Relaxed structures: Na3Ba3SbBi2

In Na3Ba3SbBi2, one Ba atom in 9 was replaced by Rb or Lu. All runs used one cell of 27 atoms, in which the atoms and the lattice relaxed.

Na3Ba3SbBi2 (P31m), relaxed in vdW-DF3-opt2 (Quantum ESPRESSO):
{"group": "P31m", "cell": {"a": 8.543, "c": 5.091}, "sites": [["Ba", "3c", 0, 0.5854, 0.4999], ["Bi", "2b", "1/3", "2/3", 0.9996], ["Na", "3c", 0, 0.238, 0.0002], ["Sb", "1a", 0, 0, 0.5007]]}

Na3Ba3SbBi2 (P31m), relaxed in r2SCAN+rVV10 (our DFT code):
{"group": "P31m", "cell": {"a": 8.567, "c": 5.097}, "sites": [["Ba", "3c", 0, 0.4152, 0.5001], ["Bi", "2b", "1/3", "2/3", 0.0003], ["Na", "3c", 0, 0.7625, 0.9999], ["Sb", "1a", 0, 0, 0.4996]]}

Na3Ba3SbBi2 (started in P31m), relaxed in HSE06 (our DFT code):
{"group": "P-62m", "cell": {"a": 8.626, "c": 5.107}, "sites": [["Ba", "3g", 0, 0.5861, 0.5], ["Bi", "2c", "1/3", "2/3", 0], ["Na", "3f", 0, 0.2373, 0], ["Sb", "1b", 0, 0, 0.5]]}

Rb substituting for Ba in Na3Ba3SbBi2 (P31m), 1 in 9, relaxed in r2SCAN (our DFT code):
27
Lattice="-4.3144 -7.5079 5.1272 8.6355 0 5.1328 -4.3144 7.5079 5.1272" pbc="T T T"
Sb -0.027 0 2.545
Bi 0.004 -4.917 5.076
Na -1.02 -1.753 5.119
Na 2.064 0 5.107
Na -1.02 1.753 5.119
Bi 0.004 4.917 5.076
Bi 4.258 -2.579 5.191
Bi 4.258 2.579 5.191
Ba -2.501 -4.416 7.672
Ba 1.755 -3.127 7.723
Ba -3.632 0 7.702
Sb -0.022 0 7.704
Ba 5.037 0 7.669
Ba 1.755 3.127 7.723
Ba -2.501 4.416 7.672
Na 3.307 -5.758 10.21
Bi 4.319 -2.513 10.247
Na 2.052 0 10.249
Bi 4.319 2.513 10.247
Na 3.307 5.758 10.21
Na -1.035 -1.742 10.324
Na -6.527 0 10.285
Na -1.035 1.742 10.324
Ba 1.813 -3.13 12.813
Rb -3.572 0 12.837
Sb 0.194 0 12.843
Ba 1.813 3.13 12.813

Rb substituting for Ba in Na3Ba3SbBi2 (P31m), 1 in 9, relaxed in PBEsol (our DFT code):
27
Lattice="-4.2534 -7.408 5.0716 8.5146 0 5.0782 -4.2534 7.408 5.0716" pbc="T T T"
Sb -0.028 0 2.518
Bi 0.003 -4.848 5.02
Bi 0.003 4.848 5.02
Bi 4.197 -2.549 5.135
Na -1.01 -1.729 5.065
Na 2.036 0 5.052
Na -1.01 1.729 5.065
Bi 4.197 2.549 5.135
Ba -2.464 -4.353 7.588
Ba 1.731 -3.081 7.64
Ba -3.59 0 7.617
Sb -0.026 0 7.623
Ba 4.966 0 7.585
Ba 1.731 3.081 7.64
Ba -2.464 4.353 7.588
Na 3.259 -5.675 10.098
Bi 4.258 -2.48 10.134
Na 2.03 0 10.132
Bi 4.258 2.48 10.134
Na 3.259 5.675 10.098
Na -1.021 -1.719 10.215
Na -6.427 0 10.183
Na -1.021 1.719 10.215
Ba 1.791 -3.092 12.675
Rb -3.517 0 12.701
Sb 0.209 0 12.706
Ba 1.791 3.092 12.675

Rb substituting for Ba in Na3Ba3SbBi2 (P31m), 1 in 9, relaxed in vdW-DF3-opt2 (Quantum ESPRESSO):
27
Lattice="-4.2648 -7.4229 5.1034 8.5379 0 5.1103 -4.2648 7.4229 5.1034" pbc="T T T"
Sb -0.028 0 2.535
Bi 0.008 -4.865 5.055
Na -1.01 -1.734 5.098
Na 2.044 0 5.083
Na -1.01 1.734 5.098
Bi 0.008 4.865 5.055
Bi 4.212 -2.547 5.162
Bi 4.212 2.547 5.162
Ba -2.468 -4.361 7.635
Ba 4.973 0 7.636
Ba -2.468 4.361 7.635
Ba 1.742 -3.096 7.688
Ba -3.597 0 7.665
Sb -0.021 0 7.67
Ba 1.742 3.096 7.688
Na 3.262 -5.689 10.163
Bi 4.271 -2.483 10.201
Na -6.448 0 10.242
Na 2.033 0 10.199
Bi 4.271 2.483 10.201
Na 3.262 5.689 10.163
Na -1.024 -1.722 10.277
Na -1.024 1.722 10.277
Ba 1.798 -3.102 12.755
Rb -3.536 0 12.777
Sb 0.191 0 12.785
Ba 1.798 3.102 12.755

Rb substituting for Ba in Na3Ba3SbBi2 (P31m), 1 in 9, relaxed in r2SCAN+rVV10 (our DFT code):
27
Lattice="-4.2765 -7.4391 5.1143 8.5584 0 5.119 -4.2765 7.4391 5.1143" pbc="T T T"
Sb -0.03 0 2.539
Bi 0.006 -4.877 5.063
Na -1.011 -1.737 5.108
Na 2.044 0 5.092
Na -1.011 1.737 5.108
Bi 0.006 4.877 5.063
Bi 4.225 -2.546 5.175
Bi 4.225 2.546 5.175
Ba -2.473 -4.369 7.652
Ba 1.745 -3.11 7.702
Ba -3.611 0 7.681
Sb -0.019 0 7.684
Ba 4.975 0 7.654
Ba 1.745 3.11 7.702
Ba -2.473 4.369 7.652
Na 3.271 -5.707 10.183
Bi 4.282 -2.487 10.221
Na 2.032 0 10.222
Bi 4.282 2.487 10.221
Na 3.271 5.707 10.183
Na -1.028 -1.724 10.295
Na -6.468 0 10.263
Na -1.028 1.724 10.295
Ba 1.803 -3.114 12.781
Rb -3.555 0 12.799
Sb 0.187 0 12.809
Ba 1.803 3.114 12.781

Rb substituting for Ba in Na3Ba3SbBi2 (P31m), 1 in 9, relaxed in HSE06 (our DFT code):
27
Lattice="-4.31 -7.4957 5.1278 8.6234 0 5.1307 -4.31 7.4957 5.1278" pbc="T T T"
Sb -0.03 0 2.54
Bi 0.013 -4.905 5.071
Na -1.017 -1.749 5.116
Na 2.058 0 5.106
Na -1.017 1.749 5.116
Bi 0.013 4.905 5.071
Bi 4.25 -2.574 5.196
Bi 4.25 2.574 5.196
Ba -2.508 -4.414 7.668
Ba 1.739 -3.118 7.724
Ba -3.619 0 7.699
Sb -0.024 0 7.703
Ba 5.029 0 7.67
Ba 1.739 3.118 7.724
Ba -2.508 4.414 7.668
Na 3.299 -5.752 10.206
Bi 4.314 -2.505 10.246
Na 2.046 0 10.248
Bi 4.314 2.505 10.246
Na 3.299 5.752 10.206
Na -1.034 -1.736 10.328
Na -6.517 0 10.285
Na -1.034 1.736 10.328
Ba 1.801 -3.119 12.816
Rb -3.565 0 12.836
Sb 0.199 0 12.843
Ba 1.801 3.119 12.816

Lu substituting for Ba in Na3Ba3SbBi2 (P31m), 1 in 9, spin-polarized, relaxed in r2SCAN (our DFT code) (doubtful):
27
Lattice="-4.3134 -7.2891 5.0736 8.6379 0 5.0829 -4.3134 7.2891 5.0736" pbc="T T T"
Sb -0.188 0 2.578
Na 2.093 0 4.939
Bi -4.309 -2.475 5.111
Na -1.011 -1.766 5.122
Na -1.011 1.766 5.122
Bi -4.309 2.475 5.111
Ba -2.484 -4.389 7.625
Ba 1.873 -3.084 7.577
Ba -3.476 0 7.6
Sb 0.095 0 7.593
Ba 4.975 0 7.642
Ba 1.873 3.084 7.577
Ba -2.484 4.389 7.625
Bi 0.072 -4.977 10.017
Bi 0.072 4.977 10.017
Na -1.01 -1.742 10.078
Na -1.01 1.742 10.078
Na 3.227 -5.596 10.176
Na 2.033 0 10.172
Na 3.227 5.596 10.176
Bi -4.252 -2.278 10.253
Na -6.571 0 10.313
Bi -4.252 2.278 10.253
Ba 1.817 -3.012 12.722
Lu -3.553 0 12.653
Sb -0.352 0 12.665
Ba 1.817 3.012 12.722

Lu substituting for Ba in Na3Ba3SbBi2 (P31m), 1 in 9, spin-polarized, relaxed in PBEsol (our DFT code):
27
Lattice="-4.2584 -7.2035 5.0206 8.5255 0 5.028 -4.2584 7.2035 5.0206" pbc="T T T"
Sb -0.126 0 2.551
Na 2.04 0 4.935
Bi -4.253 -2.44 5.048
Bi -4.253 2.44 5.048
Na -0.996 -1.756 5.067
Na -0.996 1.756 5.067
Ba 1.854 -3.048 7.496
Ba -3.446 0 7.521
Sb 0.083 0 7.517
Ba 1.854 3.048 7.496
Ba -2.47 -4.285 7.552
Ba 4.942 0 7.561
Ba -2.47 4.285 7.552
Bi 0.066 -4.936 9.898
Bi 0.066 4.936 9.898
Na -0.994 -1.727 9.972
Na -0.994 1.727 9.972
Na 3.198 -5.519 10.075
Na -6.535 0 10.131
Na 2.014 0 10.07
Na 3.198 5.519 10.075
Bi -4.216 -2.236 10.162
Bi -4.216 2.236 10.162
Lu -3.476 0 12.531
Sb -0.361 0 12.537
Ba 1.79 -2.97 12.579
Ba 1.79 2.97 12.579

Lu substituting for Ba in Na3Ba3SbBi2 (P31m), 1 in 9, spin-polarized, relaxed in r2SCAN+rVV10 (our DFT code):
27
Lattice="-4.2853 -7.2256 5.0496 8.5812 0 5.0585 -4.2853 7.2256 5.0496" pbc="T T T"
Sb -0.213 0 2.567
Na 2.073 0 4.904
Bi -4.281 -2.457 5.091
Na -1.007 -1.756 5.101
Na -1.007 1.756 5.101
Bi -4.281 2.457 5.091
Ba 1.871 -3.067 7.537
Ba 1.871 3.067 7.537
Ba -2.466 -4.359 7.588
Ba -3.449 0 7.564
Sb 0.105 0 7.555
Ba 4.915 0 7.609
Ba -2.466 4.359 7.588
Bi 0.075 -4.931 9.97
Na -0.997 -1.732 10.026
Na -0.997 1.732 10.026
Bi 0.075 4.931 9.97
Na 3.205 -5.549 10.129
Na 2.017 0 10.137
Na 3.205 5.549 10.129
Bi -4.22 -2.266 10.196
Bi -4.22 2.266 10.196
Na -6.538 0 10.261
Lu -3.551 0 12.598
Sb -0.341 0 12.605
Ba 1.814 -2.995 12.664
Ba 1.814 2.995 12.664

Lu substituting for Ba in Na3Ba3SbBi2 (P31m), 1 in 9, spin-polarized, relaxed in HSE06 (our DFT code):
27
Lattice="-4.3198 -7.3045 5.0565 8.6521 0 5.0669 -4.3198 7.3045 5.0565" pbc="T T T"
Sb -0.189 0 2.567
Na 2.09 0 4.93
Bi -4.315 -2.482 5.094
Na -1.009 -1.769 5.104
Na -1.009 1.769 5.104
Bi -4.315 2.482 5.094
Ba -2.488 -4.414 7.596
Ba 1.867 -3.087 7.554
Ba -3.475 0 7.576
Sb 0.097 0 7.565
Ba 4.993 0 7.62
Ba 1.867 3.087 7.554
Ba -2.488 4.414 7.596
Bi 0.072 -4.985 9.992
Na -1.008 -1.743 10.043
Na -1.008 1.743 10.043
Bi 0.072 4.985 9.992
Na 3.237 -5.61 10.144
Na 2.033 0 10.138
Na 3.237 5.61 10.144
Bi -4.254 -2.286 10.213
Bi -4.254 2.286 10.213
Na -6.588 0 10.269
Lu -3.566 0 12.616
Sb -0.346 0 12.621
Ba 1.821 -3.012 12.682
Ba 1.821 3.012 12.682
